Computed properties of NaAgIn2S2Te2 (C2)

This crystal was derived from AgAlSTe (I212121) by replacing 50% of the Ag by Na in an ordered pattern, then replacing Al by In.

The geometry is from r2SCAN (our DFT code, 500 eV cutoff) under symmetry constraints. Values from the hybrid HSE06 (our DFT code) and PBEsol (our DFT code) follow a separate relaxation.

Computing times, on virtual CPUs of a shared Intel Xeon server
Method | k-points | One run
r2SCAN (our DFT code) | 5×5×5 | 3.7 min on 2 CPUs
PBEsol (our DFT code) | 5×5×5 | 5.6 min on 1 CPU
r2SCAN+D3(BJ)-ATM (our DFT code) | 5×5×5 | 3.7 min on 1 CPU
rMS-RPBEl (VASP) | 5×5×5 | not given
DD-RSH-CAM (our DFT code) | 3×3×3 | 6.3 min on 1 CPU
HSE06 (our DFT code) | 3×3×3 | 3.3 min on 2 CPUs
RPA@r2SCAN (VASP) | n/a | not given
One run is the wall time to compute the 8-atom cell from scratch, at fixed geometry with those k-points, plus any analysis of its bands, orbitals and charges, which differs between methods. One run of DD-RSH-CAM (our DFT code) leaves out the run for its permittivity. Semilocal runs correct the energies, forces and stresses of HSE06 (our DFT code) for a coarse k-mesh, and a single run's time leaves them out. The RPA's time for a cell covers about twenty starts of its program, on the primitive cell and several k-meshes, which count as one run.

Spin-orbit coupling is left out of the properties listed below, though the crystal holds Te. The formation energy's elemental references include the S8 molecule. The HSE06 k-mesh is coarse, which can put its gap about 0.05 eV off.

data_NaAgIn2S2Te2
_symmetry_space_group_name_H-M 'C2'
_symmetry_Int_Tables_number 5
_cell_length_a 8.817
_cell_length_b 11.65
_cell_length_c 6.189
_cell_angle_alpha 90
_cell_angle_beta 131.22
_cell_angle_gamma 90
loop_
_atom_site_label
_atom_site_fract_x
_atom_site_fract_y
_atom_site_fract_z
In1 0 0.3726 0.5
In2 0 0.1326 0
S1 0.2903 0.7526 0.0551
Na1 0 0.8184 0.5
Ag1 0 0.6527 0
Te1 0.2483 0.0092 0.5131

Na has 2 S at 2.71 and 2 Te at 3.08 Å; In has 2 S at 2.50 to 2.51 and 2 Te at 2.78 to 2.79 Å; Ag has 2 S at 2.62 and 2 Te at 2.83 Å.

Property | r2SCAN | HSE06 | PBEsol
Band gap (eV) | 1.33 | 1.76 | 0.77
Formation energy (eV/atom) | −0.679 | −0.651 | −0.493
Volume per atom (Å³) | 29.89 | 30.15 | 28.99
Mean static permittivity | 9.8 | n/a | n/a
Bulk modulus (GPa) | n/a | 33 | n/a
Harmonic-mean electron mass (m_e) | 0.164 | 0.174 | n/a

In r2SCAN the gap is direct; the valence edge is mainly Te p and S p.

At 0 K, r2SCAN finds no imaginary vibration at the zone centre, though the machine-learned potential MACE-MPA-0+D3(BJ) finds a vibration that is very soft or unstable. The RPA's numerical error is about 5 meV per atom in a crystal with a clear gap and 15 in one without, or at times three times that, so it doesn't resolve smaller differences. In RPA@r2SCAN (VASP), at the r2SCAN geometry, this crystal's formation energy from the elements is −0.680 eV/atom.